Relaxed structures: Mo3Fe3Al2C2

The amount of Cr in Mo3Fe3Al2C2 was varied, by putting it in place of one Mo atom (site 2 of 2) in cells of 40 and 20 atoms. In each cell the atoms and the lattice relaxed.

Cr substituting for Mo (site 2 of 2) in Mo3Fe3Al2C2 (P-4m2), 8.33% Cr, spin-polarized, relaxed in PBE:
{"group": "Imm2", "cell": {"a": 7.906, "b": 8.014, "c": 15.828}, "sites": [["Al", "4d", 0, 0.2474, 0.4998], ["Al", "4d", 0, 0.2482, 0.2517], ["Al", "4d", 0, 0.2488, 0.9971], ["Al", "4d", 0, 0.2544, 0.7508], ["C", "4c", 0.2402, 0.5, 0.8692], ["C", "4c", 0.2497, 0.5, 0.6311], ["C", "4c", 0.2497, 0, 0.6306], ["C", "4c", 0.2499, 0, 0.8693], ["Cr", "2b", 0, 0.5, 0.8671], ["Fe", "2a", 0, 0, 0.1356], ["Fe", "2a", 0, 0, 0.634], ["Fe", "2b", 0, 0.5, 0.1354], ["Fe", "2b", 0, 0.5, 0.6349], ["Fe", "4c", 0.2479, 0.5, 0.7507], ["Fe", "4c", 0.2494, 0.5, 0.2501], ["Fe", "8e", 0.2462, 0.2515, 0.8658], ["Mo", "2a", 0, 0, 0.3739], ["Mo", "2a", 0, 0, 0.8693], ["Mo", "2b", 0, 0.5, 0.3722], ["Mo", "4c", 0.2419, 0.5, 0.9992], ["Mo", "4c", 0.2492, 0, 0.0001], ["Mo", "8e", 0.2492, 0.25, 0.1288]]}

Cr substituting for Mo (site 2 of 2) in Mo3Fe3Al2C2 (P-4m2), 16.7% Cr, spin-polarized, relaxed in PBE:
20
Lattice="4.0148 -3.8968 0 -4.0148 -3.8968 0 0 3.8968 -7.9183" pbc="T T T"
Mo -2.007 -1.842 -7.913
Al 0.062 0 -7.866
Al 3.953 0 -7.866
Mo -2.007 1.842 -7.913
C 2.007 -2.023 -5.852
C -2.007 -1.874 -5.852
Mo 2.007 0 -5.873
Fe 0 -1.948 -5.801
Cr -2.007 0 -5.816
Fe 0 1.948 -5.801
Al 0.034 -3.897 -3.997
Fe 2.007 -1.993 -3.973
Fe -2.007 -1.904 -3.973
Al -0.034 0 -3.997
Fe -2.007 -3.897 -2.224
Fe 2.007 -3.897 -2.075
C -2.007 -1.957 -2.076
C 2.007 -1.94 -2.076
Mo 0 -5.845 -2.037
Mo 0 -1.948 -2.037
